Relaxed structures: TiTaAl4

Films of TiTaAl4 with (100) faces were cut to different thicknesses. Each has the bulk's composition, and bare surfaces. Indices refer to the conventional cell of the ordered crystal (P2/m). The in-plane lattice was held at the bulk's, and all atoms relaxed.

The (100) surface of TiTaAl4 (P2/m), 6.0 Å film, relaxed in LDA (VASP):
12
Lattice="3.9298 0 0 0 7.7494 0 0 0 17.2058" pbc="T T F"
Al 1.965 1.934 6.452
Al 1.965 5.828 6.452
Ta 0 0.006 6.806
Ti 0 3.881 6.764
Al 1.965 0.006 8.636
Al 0 1.944 8.603
Al 1.965 3.881 8.57
Al 0 5.819 8.603
Ti 0 0.006 10.441
Ta 0 3.881 10.4
Al 1.965 1.953 10.754
Al 1.965 5.809 10.754

The (100) surface of TiTaAl4 (P2/m), 12.1 Å film, relaxed in LDA (VASP):
24
Lattice="3.9298 0 0 0 7.7494 0 0 0 23.2501" pbc="T T F"
Al 1.965 1.935 6.455
Al 1.965 5.824 6.457
Ta 0 0.007 6.819
Ti 0 3.877 6.785
Al 1.965 0.005 8.625
Al 0 1.946 8.601
Al 1.965 3.879 8.574
Al 0 5.812 8.594
Ti 0 0.003 10.504
Ta 0 3.881 10.506
Al 1.965 1.933 10.696
Al 1.965 5.834 10.69
Al 1.965 0.023 12.554
Al 1.965 3.872 12.561
Ti 0 1.954 12.746
Ta 0 5.825 12.744
Al 0 0.011 14.649
Al 1.965 1.952 14.625
Al 0 3.894 14.656
Al 1.965 5.827 14.676
Ta 0 1.95 16.431
Ti 0 5.829 16.465
Al 1.965 0.022 16.796
Al 1.965 3.882 16.793

The (100) surface of TiTaAl4 (P2/m), 18.1 Å film, relaxed in LDA (VASP):
36
Lattice="3.9298 0 0 0 7.7494 0 0 0 29.2943" pbc="T T F"
Al 1.965 1.932 6.454
Al 1.965 5.824 6.457
Ta 0 0.005 6.817
Ti 0 3.875 6.788
Al 1.965 0.003 8.624
Al 0 1.943 8.597
Al 1.965 3.879 8.57
Al 0 5.812 8.59
Ti 0 0.003 10.495
Ta 0 3.88 10.492
Al 1.965 1.933 10.705
Al 1.965 5.831 10.694
Al 1.965 0.023 12.552
Al 1.965 3.868 12.553
Ti 0 1.949 12.784
Ta 0 5.823 12.767
Al 0 0.013 14.647
Al 1.965 1.951 14.629
Al 0 3.888 14.647
Al 1.965 5.825 14.665
Ta 0 1.953 16.528
Ti 0 5.826 16.511
Al 1.965 0.002 16.742
Al 1.965 3.908 16.741
Al 1.965 1.944 18.6
Al 1.965 5.842 18.59
Ti 0 0.023 18.799
Ta 0 3.895 18.803
Al 1.965 0.023 20.671
Al 0 1.963 20.704
Al 1.965 3.896 20.724
Al 0 5.832 20.697
Ta 0 0.021 22.477
Ti 0 3.9 22.507
Al 1.965 1.952 22.838
Al 1.965 5.843 22.84
